Relaxed structures: Ba2LaTaO6

In Ba2LaTaO6, one Ba atom in 6 was replaced by Mg or Bi. All runs used one cell of 30 atoms, in which the atoms and the lattice relaxed.

Mg substituting for Ba in Ba2LaTaO6 (R-3), 1 in 6, relaxed in HSE06:
30
Lattice="-6.0405 0 0 3.0203 -5.2313 0 0 0 14.7365" pbc="T T T"
La 0 0 0.304
Ba 0 -3.488 1.039
O -2.496 -3.2 1.281
O -4.544 -1.469 1.281
O -2.021 -0.561 1.281
Ta -3.02 -1.744 2.542
O -3.783 -3.248 3.655
O -1.336 -1.653 3.655
O -3.941 -0.331 3.655
Mg 0 0 4.423
La 0 -3.488 4.648
O 1.517 -4.721 6.04
O -1.827 -4.185 6.04
O 0.31 -1.557 6.04
Ba -3.02 -1.744 6.076
Ta 0 0 7.322
O -3.371 -3.622 8.371
O -1.218 -1.108 8.371
O -4.472 -0.501 8.371
Ba 0 -3.488 8.542
La -3.02 -1.744 9.826
O 0.342 -5.065 11.127
O -1.537 -2.995 11.127
O 1.195 -2.403 11.127
Ba 0 0 11.293
Ta 0 -3.488 12.301
O -1.254 -4.543 13.437
O 1.541 -4.046 13.437
O -0.287 -1.874 13.437
Ba -3.02 -1.744 13.631

Mg substituting for Ba in Ba2LaTaO6 (R-3), 1 in 6, relaxed in PBEsol:
30
Lattice="-6.0178 0 0 3.0089 -5.2116 0 0 0 14.6309" pbc="T T T"
La 0 0 0.294
Ba 0 -3.474 1.029
O -2.48 -3.188 1.264
O -4.53 -1.469 1.264
O -2.017 -0.554 1.264
Ta -3.009 -1.737 2.53
O -3.759 -3.25 3.64
O -1.324 -1.631 3.64
O -3.944 -0.331 3.64
Mg 0 0 4.366
La 0 -3.474 4.604
O 1.494 -4.707 5.999
O -1.814 -4.152 5.999
Ba -3.009 -1.737 6.044
O 0.32 -1.564 5.999
Ta 0 0 7.27
O -3.379 -3.603 8.321
O -1.208 -1.124 8.321
O -4.44 -0.484 8.321
Ba 0 -3.474 8.473
La -3.009 -1.737 9.757
O 0.369 -5.045 11.04
O -1.545 -3.009 11.04
O 1.176 -2.369 11.04
Ba 0 0 11.197
Ta 0 -3.474 12.213
O -1.245 -4.546 13.349
O 1.55 -4.017 13.349
O -0.305 -1.86 13.349
Ba -3.009 -1.737 13.535

Mg substituting for Ba in Ba2LaTaO6 (R-3), 1 in 6, relaxed in r2SCAN:
30
Lattice="-6.0531 0 0 3.0265 -5.2421 0 0 0 14.7422" pbc="T T T"
La 0 0 0.304
Ba 0 -3.495 1.051
O -2.502 -3.203 1.284
O -4.55 -1.474 1.284
O -2.028 -0.565 1.284
Ta -3.027 -1.747 2.545
O -3.775 -3.266 3.662
O -1.337 -1.636 3.662
O -3.968 -0.34 3.662
Mg 0 0 4.41
La 0 -3.495 4.639
O 1.52 -4.721 6.044
O -1.822 -4.198 6.044
O 0.302 -1.566 6.044
Ba -3.027 -1.747 6.084
Ta 0 0 7.321
O -3.369 -3.631 8.378
O -1.224 -1.102 8.378
O -4.487 -0.509 8.378
Ba 0 -3.495 8.536
La -3.027 -1.747 9.83
O 0.334 -5.075 11.133
O -1.536 -2.994 11.133
O 1.202 -2.415 11.133
Ba 0 0 11.271
Ta 0 -3.495 12.311
O -1.261 -4.548 13.445
O 1.543 -4.061 13.445
O -0.281 -1.876 13.445
Ba -3.027 -1.747 13.622

Mg substituting for Ba in Ba2LaTaO6 (R-3), 1 in 6, relaxed in r2SCAN+rVV10:
30
Lattice="-6.0337 0 0 3.0169 -5.2254 0 0 0 14.6732" pbc="T T T"
La 0 0 0.303
Ba 0 -3.484 1.046
O -2.488 -3.191 1.277
O -4.536 -1.475 1.277
O -2.026 -0.56 1.277
Ta -3.017 -1.742 2.533
O -3.753 -3.268 3.648
O -1.327 -1.616 3.648
O -3.97 -0.341 3.648
Mg 0 0 4.373
La 0 -3.484 4.606
O 1.508 -4.702 6.019
O -1.81 -4.181 6.019
O 0.301 -1.568 6.019
Ba -3.017 -1.742 6.062
Ta 0 0 7.284
O -3.36 -3.619 8.345
O -1.219 -1.101 8.345
O -4.471 -0.506 8.345
Ba 0 -3.484 8.487
La -3.017 -1.742 9.784
O 0.338 -5.06 11.082
O -1.534 -2.989 11.082
O 1.196 -2.402 11.082
Ba 0 0 11.202
Ta 0 -3.484 12.256
O -1.259 -4.538 13.387
O 1.542 -4.046 13.387
O -0.284 -1.866 13.387
Ba -3.017 -1.742 13.548

Bi substituting for Ba in Ba2LaTaO6 (R-3), 1 in 6, spin-polarized, relaxed in HSE06:
30
Lattice="-6.1067 0 0 3.0533 -5.2886 0 0 0 14.8617" pbc="T T T"
La 0 0 0.064
Ba 0 -3.526 1.082
O -2.568 -3.268 1.281
O -4.599 -1.431 1.281
O -1.993 -0.59 1.281
Ta -3.053 -1.763 2.403
O -4.044 -3.126 3.615
O -1.378 -1.939 3.615
O -3.739 -0.224 3.615
Bi 0 0 3.584
La 0 -3.526 4.922
Ba -3.053 -1.763 6.198
O 1.437 -4.756 6.362
O -1.784 -4.155 6.362
O 0.347 -1.666 6.362
Ta 0 0 7.415
O -3.394 -3.706 8.602
Ba 0 -3.526 8.634
O -1.2 -1.087 8.602
O -4.565 -0.496 8.602
La -3.053 -1.763 9.904
Ba 0 0 11.114
O 0.353 -5.129 11.285
O -1.565 -3.03 11.285
O 1.212 -2.418 11.285
Ta 0 -3.526 12.396
O -1.207 -4.621 13.582
O 1.552 -4.023 13.582
O -0.346 -1.933 13.582
Ba -3.053 -1.763 13.599

Bi substituting for Ba in Ba2LaTaO6 (R-3), 1 in 6, spin-polarized, relaxed in PBEsol:
30
Lattice="-6.0955 0 0 3.0477 -5.2788 0 0 0 14.6921" pbc="T T T"
La 0 0 0.07
Ba 0 -3.519 1.069
O -2.553 -3.264 1.256
O -4.598 -1.436 1.256
O -1.992 -0.579 1.256
Ta -3.048 -1.76 2.38
O -4.032 -3.119 3.592
O -1.378 -1.932 3.592
O -3.733 -0.228 3.592
Bi 0 0 3.569
La 0 -3.519 4.854
Ba -3.048 -1.76 6.111
O 1.418 -4.766 6.276
O -1.788 -4.124 6.276
O 0.371 -1.668 6.276
Ta 0 0 7.323
O -3.416 -3.703 8.512
Ba 0 -3.519 8.549
O -1.18 -1.107 8.512
O -4.547 -0.469 8.512
La -3.048 -1.76 9.788
Ba 0 0 10.977
O 0.381 -5.119 11.14
O -1.576 -3.049 11.14
O 1.195 -2.39 11.14
Ta 0 -3.519 12.253
O -1.189 -4.635 13.437
O 1.561 -3.991 13.437
O -0.372 -1.932 13.437
Ba -3.048 -1.76 13.455

Bi substituting for Ba in Ba2LaTaO6 (R-3), 1 in 6, spin-polarized, relaxed in r2SCAN:
30
Lattice="-6.1248 0 0 3.0624 -5.3043 0 0 0 14.8569" pbc="T T T"
La 0 0 0.07
Ba 0 -3.536 1.096
O -2.578 -3.274 1.275
O -4.608 -1.435 1.275
O -2.001 -0.596 1.275
Ta -3.062 -1.768 2.402
O -4.053 -3.132 3.615
O -1.386 -1.945 3.615
O -3.748 -0.228 3.615
Bi 0 0 3.596
La 0 -3.536 4.916
Ba -3.062 -1.768 6.193
O 1.444 -4.765 6.356
O -1.786 -4.172 6.356
O 0.343 -1.671 6.356
Ta 0 0 7.41
O -3.4 -3.719 8.598
Ba 0 -3.536 8.644
O -1.205 -1.085 8.598
O -4.583 -0.501 8.598
La -3.062 -1.768 9.899
Ba 0 0 11.118
O 0.349 -5.142 11.277
O -1.565 -3.036 11.277
O 1.216 -2.431 11.277
Ta 0 -3.536 12.393
O -1.213 -4.631 13.576
O 1.555 -4.04 13.576
O -0.341 -1.938 13.576
Ba -3.062 -1.768 13.596

Bi substituting for Ba in Ba2LaTaO6 (R-3), 1 in 6, spin-polarized, relaxed in r2SCAN+rVV10:
30
Lattice="-6.1107 0 0 3.0553 -5.292 0 0 0 14.7668" pbc="T T T"
La 0 0 0.077
Ba 0 -3.528 1.097
O -2.567 -3.265 1.263
O -4.6 -1.437 1.263
O -2 -0.59 1.263
Ta -3.055 -1.764 2.39
O -4.042 -3.125 3.598
O -1.383 -1.938 3.598
O -3.741 -0.229 3.598
Bi 0 0 3.591
La 0 -3.528 4.881
Ba -3.055 -1.764 6.155
O 1.437 -4.76 6.308
O -1.785 -4.157 6.308
O 0.348 -1.667 6.308
Ta 0 0 7.361
O -3.399 -3.71 8.545
O -1.198 -1.088 8.545
O -4.569 -0.494 8.545
Ba 0 -3.528 8.6
La -3.055 -1.764 9.838
Ba 0 0 11.055
O 0.353 -5.129 11.202
O -1.563 -3.034 11.202
O 1.21 -2.421 11.202
Ta 0 -3.528 12.319
O -1.21 -4.625 13.495
O 1.555 -4.027 13.495
O -0.345 -1.932 13.495
Ba -3.055 -1.764 13.517
